Relaxed structures: EuNb2O6

A uniaxial stress strained EuNb2O6 along [001]. Positive strain is tensile. Indices refer to the conventional cell of the ordered crystal (P4/mmm). The atoms and the rest of the lattice relaxed, so that the only stress is the imposed one.

EuNb2O6 (P4/mmm), -2% uniaxial strain along [001], spin-polarized, relaxed in PBEsol (VASP):
{"group": "P4/mmm", "cell": {"a": 3.938, "c": 7.766}, "sites": [["Eu", "1a", 0, 0, 0], ["Nb", "2h", 0.5, 0.5, 0.257], ["O", "1c", 0.5, 0.5, 0], ["O", "1d", 0.5, 0.5, 0.5], ["O", "4i", 0, 0.5, 0.2246]]}

EuNb2O6 (P4/mmm), -1% uniaxial strain along [001], spin-polarized, relaxed in PBEsol (VASP):
{"group": "P4/mmm", "cell": {"a": 3.928, "c": 7.845}, "sites": [["Eu", "1a", 0, 0, 0], ["Nb", "2h", 0.5, 0.5, 0.2579], ["O", "1c", 0.5, 0.5, 0], ["O", "1d", 0.5, 0.5, 0.5], ["O", "4i", 0, 0.5, 0.2249]]}

EuNb2O6 (P4/mmm), +1% uniaxial strain along [001], spin-polarized, relaxed in PBEsol (VASP):
{"group": "P4/mmm", "cell": {"a": 3.907, "c": 8.004}, "sites": [["Eu", "1a", 0, 0, 0], ["Nb", "2h", 0.5, 0.5, 0.2601], ["O", "1c", 0.5, 0.5, 0], ["O", "1d", 0.5, 0.5, 0.5], ["O", "4i", 0, 0.5, 0.2256]]}

EuNb2O6 (P4/mmm), +2% uniaxial strain along [001], spin-polarized, relaxed in PBEsol (VASP):
{"group": "P4/mmm", "cell": {"a": 3.896, "c": 8.083}, "sites": [["Eu", "1a", 0, 0, 0], ["Nb", "2h", 0.5, 0.5, 0.2613], ["O", "1c", 0.5, 0.5, 0], ["O", "1d", 0.5, 0.5, 0.5], ["O", "4i", 0, 0.5, 0.226]]}

EuNb2O6 (P4/mmm), +2% uniaxial strain along [001], other dimensions held, spin-polarized, relaxed in PBEsol (VASP):
{"group": "P4/mmm", "cell": {"a": 3.918, "c": 8.083}, "sites": [["Eu", "1a", 0, 0, 0], ["Nb", "2h", 0.5, 0.5, 0.2608], ["O", "1c", 0.5, 0.5, 0], ["O", "1d", 0.5, 0.5, 0.5], ["O", "4i", 0, 0.5, 0.2262]]}
